Crystal record: RuNiGaSi (Pmmm)

This crystal was modelled from RuNiGaAl (Pmmm) by replacing Al by Si.

How was it computed?
Structure relaxed by r2SCAN in our DFT code. Relaxed separately: the hybrid HSE06 (our DFT code).

Computing times, on virtual CPUs of a shared AMD EPYC server
Method | k-points | One run
r2SCAN (our DFT code) | 12×9×9 | 40 s on 1 CPU
r2SCAN+rVV10 (our DFT code) | 12×9×9 | 24 s on 1 CPU
HSE06 (our DFT code) | 10×7×7 | 46 s on 2 CPUs
PBEsol+DMFT (w2dynamics) | 16×12×12 | not given
One run is the wall time to compute the 4-atom cell from scratch, at fixed geometry with those k-points, plus any analysis of its bands, orbitals and charges, which differs between methods. DMFT's k-points and times are for primitive cells, which can have fewer atoms, and one run covers its bands and all the iterations of its loop.

The properties listed below are for a state with no moment on Ni. The plasma energy is the unscreened one, from the bands' slopes on the Fermi surface, which was sampled on a fine grid of its own, and not on the k-mesh. It is not the plasmon's energy, which is shifted by transitions between bands. Among metals that have been measured, Drude fits to optical data mostly come within 10% of such values for simple and noble metals. They are up to about 40% lower for transition metals and their compounds, and lower still for strongly correlated ones. The mean over directions is a root mean square. The product ρλ of resistivity and mean free path follows from the Fermi surface alone, which was sampled on a fine grid of its own, and not on the k-mesh. It assumes one mean free path λ for all electrons, and gives neither ρ nor λ by itself. The smaller it is, the less resistivity a thin film's or wire's surfaces add. As a guide to real films it is rough: among metals that have been measured, fits to resistivity against thickness match it for some, and are larger for most, at times tenfold. The mean over directions is a harmonic one. HSE06 tends to make a metal's bands too wide and its moments too large, so a GGA is often nearer to measurement.

Where are the atoms?
The crystal is orthorhombic (Pmmm). Its primitive cell in extended XYZ format, in Å:
4
Lattice="2.9193 0 0 0 4.0416 0 0 0 4.1649" pbc="T T T"
Si 1.46 0 2.082
Ni 0 0 0
Ga 1.46 2.021 0
Ru 0 2.021 2.082

What is known of its stability?
At 0 K, PBEsol in our DFT code finds an imaginary vibration in a supercell of 144 atoms, which may only come from too few k-points, though PBEsol in the program VASP finds no imaginary vibration at the zone centre.

What does the calculation predict?
Formation energy (eV/atom): r2SCAN gives −0.366, HSE06 gives −0.473
Volume per atom (Å³): r2SCAN gives 12.29, HSE06 gives 12.25
Drude plasma energy (mean over directions), in eV: r2SCAN gives 5.23
Resistivity times mean free path, ρλ (mean over directions), in 10⁻¹⁶ Ω m²: r2SCAN gives 9.9

It has no band gap in r2SCAN, and the states at the Fermi level are mainly Ru d and Ni d. It has none in HSE06 either. Dynamical mean-field theory (PBEsol+DMFT in w2dynamics; U = 8.5 eV and J = 0.93 eV on Ni d; U = 4.7 eV and J = 0.62 eV on Ru d) describes the paramagnet at 600 K. Such results depend on U and J. The paramagnet is a Fermi liquid. It has a mass enhancement of 1.2 and no large unscreened d moment.